Relaxed structures: Na2NiAlF7

In Na2NiAlF7, a fraction x of the Al atoms was replaced by Ga. Every composition used one cell of 22 atoms with 2 of these sites, and the atoms and the lattice relaxed.

Na2NiGaF7 (Imma), spin-polarized, not the ground state, relaxed in PBEsol:
{"group": "Imma", "cell": {"a": 7.128, "b": 10.195, "c": 7.432}, "sites": [["F", "4e", 0, 0.25, 0.1406], ["F", "8h", 0, 0.0889, 0.7271], ["F", "16j", 0.198, 0.1155, 0.4366], ["Ga", "4b", 0, 0, 0.5], ["Na", "4a", 0, 0, 0], ["Na", "4d", 0.25, 0.25, 0.75], ["Ni", "4c", 0.25, 0.25, 0.25]]}
